Relaxed structures: GaTaAs2Br2

Hydrostatic pressure was applied to GaTaAs2Br2. The atoms and the lattice relaxed at each pressure.

GaTaAs2Br2 (Pm), at 0.5 GPa, relaxed in PBE+D3(BJ) (GPAW):
{"group": "Pm", "cell": {"a": 5.812, "b": 3.585, "c": 6.526, "beta": 94.57}, "sites": [["As", "1a", 0.2879, 0, 0.6742], ["As", "1b", 0.69, 0.5, 0.8374], ["Br", "1a", 0.7755, 0, 0.3101], ["Br", "1b", 0.2592, 0.5, 0.1547], ["Ga", "1b", 0.9963, 0.5, 0.5833], ["Ta", "1a", 0.9911, 0, 0.9403]]}

GaTaAs2Br2 (Pm), at 1 GPa, relaxed in PBE+D3(BJ) (GPAW):
{"group": "Pm", "cell": {"a": 5.776, "b": 3.573, "c": 6.498, "beta": 94.47}, "sites": [["As", "1a", 0.2904, 0, 0.6734], ["As", "1b", 0.6877, 0.5, 0.8374], ["Br", "1a", 0.7738, 0, 0.3103], ["Br", "1b", 0.2603, 0.5, 0.1558], ["Ga", "1b", 0.9963, 0.5, 0.5826], ["Ta", "1a", 0.9914, 0, 0.9404]]}

GaTaAs2Br2 (Pm), at 1.5 GPa, relaxed in PBE+D3(BJ) (GPAW):
{"group": "Pm", "cell": {"a": 5.746, "b": 3.563, "c": 6.472, "beta": 94.4}, "sites": [["As", "1a", 0.2925, 0, 0.6728], ["As", "1b", 0.6858, 0.5, 0.8373], ["Br", "1a", 0.7723, 0, 0.3104], ["Br", "1b", 0.2613, 0.5, 0.1569], ["Ga", "1b", 0.9963, 0.5, 0.582], ["Ta", "1a", 0.9917, 0, 0.9406]]}
